Trigonal Si7C3 from first principles

The starting structure is that of Si (Fd-3m), with 3/10 of the Si replaced by C in one ordered arrangement.

PBE: plane-wave DFT (VASP), gave the structure
PET-OMAD-S: machine-learned potential, relaxed for itself

Computing times, on virtual CPUs of a shared server
Method | k-points | One run
PBE (VASP) | 11×11×11 | 2.4 min on 2 CPUs
revTPSS (VASP) | 11×11×11 | 4.6 min on 4 CPUs
PET-OMAD-S | n/a | under 1 s on 1 CPU
One run is the wall time to compute the 10-atom cell from scratch, at fixed geometry with those k-points, plus any analysis of its bands, orbitals and charges, which differs between methods.

The formation energy's elemental references include diamond-cubic C. The hardness isn't simulated, but is estimated as 0.151 times the shear modulus, by Teter's empirical rule. In tests on known covalent crystals, that was typically within 20% of the measured hardness, and at times 50% off. It leaves out the hardening of real samples by alloying, dopants and other defects.

The crystal is trigonal (R3m). Its primitive cell in fractional coordinates:
a, b, c = 3.256, 3.256, 14.817 Å; α, β, γ = 96.31°, 96.31°, 60°
C 0.458 0.458 0.3741
C 0.8478 0.8478 0.5434
C 0.295 0.295 0.8849
Si 0.0575 0.0575 0.1724
Si 0.6951 0.6951 0.0853
Si 0.1112 0.1112 0.3335
Si 0.5011 0.5011 0.5034
Si 0.2519 0.2519 0.7557
Si 0.8908 0.8908 0.6724
Si 0.6416 0.6416 0.9249

At 0 K, local-orbital BLYP in the program SIESTA finds no imaginary vibration at the zone centre, though PET-OMAD-S finds it unstable, with imaginary vibration in a supercell of 40 atoms (down to 97i cm⁻¹). In PBE it is unstable against its elements.

Property | PBE | PET-OMAD-S
Formation energy (eV/atom) | 0.210 | 0.173
Volume per atom (Å³) | 13.49 | 13.42
Bulk modulus (GPa) | n/a | 124
Vickers hardness estimate (GPa) | n/a | 9.7

It has no band gap in PBE, and the states at the Fermi level are mainly Si p. The tight-binding model GFN1-xTB disagrees on the volume per atom, giving 15.11 Å³. Local-orbital BLYP in the program SIESTA disagrees on the volume per atom, giving 14.77 Å³.